Monoclinic Sr2CP2ClBr from first principles

This crystal was modelled from Sr2CN2ClBr (Cm) by replacing N by P.

Method
HSE06: hybrid DFT (our DFT code), gave the structure
r2SCAN: meta-GGA DFT (our DFT code), relaxed for itself
DD-r2SCANH: dielectric-dependent hybrid DFT (VASP), at the HSE06 geometry
PBEsol: plane-wave DFT (our DFT code), relaxed for itself

Computing times, on virtual CPUs of a shared AMD EPYC server
Method | k-points | One run
HSE06 (our DFT code) | 7×7×4 | 87 s on 4 CPUs
PBEsol (our DFT code) | 7×7×4 | 55 s on 1 CPU
r2SCAN (our DFT code) | 7×7×4 | 85 s on 1 CPU
DD-r2SCANH (VASP) | 4×4×2 | not given
One run is the wall time to compute the 7-atom cell from scratch, at fixed geometry with those k-points, plus any analysis of its bands, orbitals and charges, which differs between methods. One run of DD-r2SCANH (VASP) leaves out the run for its permittivity.

The cell's proportions changed by 40% as it relaxed. The formation energy's elemental references include the Br2 molecule, diamond-cubic C and orthorhombic P. DD-r2SCANH is a dielectric-dependent global hybrid on r2SCAN, whose share of exact exchange is 1/ε∞. By the cell's electronic permittivity in r2SCAN, 1/ε∞ is 22.7%.

Structure
The crystal is monoclinic, Cm (No. 8), with a = 8.868 Å, b = 5.302 Å, c = 8.795 Å, β = 105.3°. Its sites are C 2a (0.318, 0, 0.220); P 2a (0.434, 0, 0.102), 2a (0.203, 0, 0.338); Cl 2a (0.957, 0, 0.594); Br 2a (0.681, 0, 0.844); Sr 2a (0.049, 0, 0.957), 2a (0.591, 0, 0.478).

Properties
Property | HSE06 | r2SCAN | DD-r2SCANH | PBEsol
Band gap (eV) | 2.23 | 1.78 | 2.88 | 1.41
Formation energy (eV/atom) | −1.169 | −1.316 | n/a | −1.101
Volume per atom (Å³) | 28.49 | 28.38 | n/a | 27.17
Mean static permittivity | n/a | n/a | n/a | 10.9
Harmonic-mean hole mass (m_e) | n/a | 0.77 | n/a | 0.65
Mean electronic permittivity | n/a | n/a | n/a | 5.21
Highest TO phonon at Γ (cm⁻¹) | 1304 | 1303 | n/a | 1281

In HSE06 the gap is indirect. The machine-learned potential MACE-MPA-0 has no result, as it relaxes the crystal to another structure.

Stability
At 0 K, HSE06 finds no imaginary vibration at the zone centre, though PBEsol finds almost no stiffness against one strain.